Trigonal AgAlGe2O6 from first principles

This crystal was derived from AgInGe2O6 (R-3; itself made from MgCO3 by substitution) by replacing In by Al.

Structure relaxed by PBEsol in the program GPAW. Also run on that structure: PW91 (VASP). Relaxed separately: the machine-learned potential SevenNet-0.

Computing times, on virtual CPUs of a shared server
Method | k-points | One run
PBEsol (GPAW) | 6×6×6 | 7.4 min on 2 CPUs
PW91 (VASP) | 6×6×6 | not given
SevenNet-0 | n/a | under 1 s on 1 CPU
One run is the wall time to compute the 10-atom cell from scratch, at fixed geometry with those k-points, plus any analysis of its bands, orbitals and charges, which differs between methods.

data_AgAlGe2O6
_symmetry_space_group_name_H-M 'R-3'
_symmetry_Int_Tables_number 148
_cell_length_a 4.952
_cell_length_b 4.952
_cell_length_c 17.612
_cell_angle_alpha 90
_cell_angle_beta 90
_cell_angle_gamma 120
loop_
_atom_site_label
_atom_site_fract_x
_atom_site_fract_y
_atom_site_fract_z
O1 0.3418 0.0063 0.2228
Ge1 0 0 0.1724
Ag1 0 0 0
Al1 0 0 0.5

Al has 6 O at 1.93 Å; Ag has 2 Ge at 3.04 and 6 O at 2.53 Å.

Property | Method and value
Band gap (eV) | PBEsol gives 1.87, PW91 gives 1.97
Formation energy (eV/atom) | PBEsol gives −1.741, SevenNet-0 gives −1.723
Volume per atom (Å³) | PBEsol gives 12.47, SevenNet-0 gives 13.07
Harmonic-mean electron mass (m_e) | PW91 gives 0.366
Harmonic-mean hole mass (m_e) | PW91 gives 3.01

In PBEsol the gap is indirect; the valence edge is mainly Ag d and O p; the conduction edge is mainly O s, Ge s and Ag s.

At 0 K, SevenNet-0 finds almost no stiffness against one strain.